Mg2Al6N (Fm-3m)

Mg2Al6N was built from Mg2Sc6N (Fm-3m) by replacing Sc by Al.

Structure relaxed by PBEsol in our DFT code. Relaxed separately: the hybrid HSE06 (our DFT code), the machine-learned potential PET-MAD-S 1.6 and r2SCAN (our DFT code).

Computing times, on virtual CPUs of a shared AMD EPYC server
Method | k-points | One run
PBEsol (our DFT code) | 6×6×6 | 13 s on 1 CPU
r2SCAN (our DFT code) | 6×6×6 | 11 s on 1 CPU
rMS-RPBEl (VASP) | 6×6×6 | not given
HSE06 (our DFT code) | 6×6×6 | 30 s on 2 CPUs
PET-MAD-S 1.6 | n/a | under 1 s on 1 CPU
One run is the wall time to compute the 9-atom cell from scratch, at fixed geometry with those k-points, plus any analysis of its bands, orbitals and charges, which differs between methods.

A machine-learned potential finds that this structure, once disturbed, distorts and gains at least 164 meV per atom. PBEsol: This metal's shear constants change too much with the k-mesh or smearing to give. HSE06 tends to make a metal's bands too wide and its moments too large, so a GGA is often nearer to measurement. The density of states is a broadened average over interpolated bands, and can be 20% or more from the value at the Fermi level itself.

data_Mg2Al6N
_symmetry_space_group_name_H-M 'Fm-3m'
_symmetry_Int_Tables_number 225
_cell_length_a 8.315
_cell_length_b 8.315
_cell_length_c 8.315
_cell_angle_alpha 90
_cell_angle_beta 90
_cell_angle_gamma 90
loop_
_atom_site_label
_atom_site_fract_x
_atom_site_fract_y
_atom_site_fract_z
N1 0 0 0
Mg1 0.25 0.25 0.25
Al1 0 0 0.2533

Property | PBEsol | HSE06 | PET-MAD-S 1.6 | r2SCAN
Formation energy (eV/atom) | 0.072 | 0.137 | 0.085 | 0.106
Volume per atom (Å³) | 15.97 | 16.09 | 15.90 | 15.69
Density of states at E_F (states/eV per atom) | 0.51 | 0.40 | n/a | 0.43

It has no band gap in PBEsol, and the states at the Fermi level are mainly Al p and Al s. It has none in HSE06 either.

At 0 K, PBEsol finds it unstable against strain. In PBEsol it is unstable against its elements.